HfW4Si3C8 (P3m1)

The starting structure is that of SiC (P6_3mc), with 1/2 of the Si replaced by W and 1/8 of the Si replaced by Hf in one ordered arrangement.

The geometry is from r2SCAN (VASP, 520 eV cutoff) under symmetry constraints. Single-point runs followed with the hybrid HSE06 (VASP). Values from PBEsol (VASP) and the machine-learned potential SevenNet-0 follow a separate relaxation.

Computing times, on virtual CPUs of a shared Intel Xeon server
Method | k-points | One run
r2SCAN (VASP) | 11×11×2 | not given
r2SCAN (GPAW) | 11×11×2 | 4.3 min on 8 CPUs
PBEsol (VASP) | 11×11×2 | not given
SCAN (VASP) | 11×11×2 | not given
HSE06 (VASP) | 10×10×2 | not given
SevenNet-0 | n/a | under 1 s on 1 CPU
One run is the wall time to compute the 16-atom cell from scratch, at fixed geometry with those k-points, plus any analysis of its bands, orbitals and charges, which differs between methods. HSE06 (VASP) takes its exact exchange from every second k-point along each axis.

The formation energy's elemental references include diamond-cubic C. HSE06 tends to make a metal's bands too wide and its moments too large, so a GGA is often nearer to measurement. The density of states is a broadened average over interpolated bands, and can be 20% or more from the value at the Fermi level itself.

The crystal is trigonal (P3m1). Its primitive cell in extended XYZ format, in Å:
16
Lattice="1.5825 -2.741 0 1.5825 2.741 0 0 0 22.6184" pbc="T T T"
C 0 0 8.664
C 1.582 -0.914 3.129
C 1.582 0.914 5.617
C 1.582 0.914 0.285
C 0 0 19.668
C 1.582 -0.914 14.231
C 1.582 0.914 16.72
C 1.582 0.914 11.169
Si 0 0 10.633
Si 1.582 -0.914 5.079
Si 1.582 -0.914 16.157
Hf 0 0 21.879
W 1.582 0.914 7.748
W 1.582 0.914 2.221
W 1.582 0.914 18.845
W 1.582 0.914 13.292

Property | r2SCAN | HSE06 | PBEsol | SevenNet-0
Formation energy (eV/atom) | 0.237 | n/a | 0.313 | 0.160
Volume per atom (Å³) | 12.26 | n/a | 12.13 | 12.29
Density of states within 0.4 eV of E_F (states/eV per atom) | 0.40 | 0.30 | 0.43 | n/a

It has no band gap in r2SCAN, and the states at the Fermi level are mainly W d. It has none in HSE06 either.

At 0 K, SevenNet-0 finds a vibration that is very soft or unstable. In r2SCAN it is unstable against its elements.